Computed properties of BaLaNi2O6 (P4/mmm)

This crystal was derived from BaLaCo2O6 (P4/mmm) by replacing Co by Ni.

Method
PBE: plane-wave DFT (our DFT code), gave the structure
SevenNet-0: machine-learned potential, relaxed for itself
r2SCAN: meta-GGA DFT (our DFT code), relaxed for itself
PBEsol: plane-wave DFT (VASP), at the PBE geometry

Computing times, on virtual CPUs of a shared Intel Xeon (Granite Rapids) server
Method | k-points | One run
PBE (our DFT code) | 8×8×4 | 18 s on 1 CPU
r2SCAN (our DFT code) | 8×8×4 | 40 s on 1 CPU
SevenNet-0 | n/a | under 1 s on 1 CPU
One run is the wall time to compute the 10-atom cell from scratch, at fixed geometry with those k-points, plus any analysis of its bands, orbitals and charges, which differs between methods.

The density of states is a broadened average over interpolated bands, and can be 20% or more from the value at the Fermi level itself. PBE: This metal's phonons change too much with the k-mesh or smearing to give. The properties listed below are for a state with no moment on Ni.

Structure
The crystal is tetragonal (P4/mmm). Its primitive cell in extended XYZ format, in Å:
10
Lattice="0 2.7403 -2.7403 0 2.7403 2.7403 7.8087 0 0" pbc="T T T"
O 3.904 2.74 0
O 6.04 1.37 -1.37
O 6.04 1.37 1.37
O 1.768 1.37 -1.37
O 0 2.74 0
O 1.768 1.37 1.37
Ni 5.831 2.74 0
Ni 1.978 2.74 0
Ba 3.904 0 0
La 0 0 0

Stability
At 0 K, PBE finds no imaginary vibration at the zone centre, though SevenNet-0 finds it unstable, with imaginary vibration in a supercell of 40 atoms (down to 86i cm⁻¹).

Properties
Formation energy (eV/atom): PBE gives −1.821, r2SCAN gives −2.104
Volume per atom (Å³): PBE gives 11.73, SevenNet-0 gives 12.18, r2SCAN gives 11.40
Bulk modulus (GPa): PBE gives 158, SevenNet-0 gives 127
Density of states at E_F (states/eV per atom): PBE gives 0.72, r2SCAN gives 0.35, PBEsol gives 0.80
Shear modulus (GPa): PBE gives 78, SevenNet-0 gives 51

It has no band gap in PBE, and the states at the Fermi level are mainly Ni d and O p.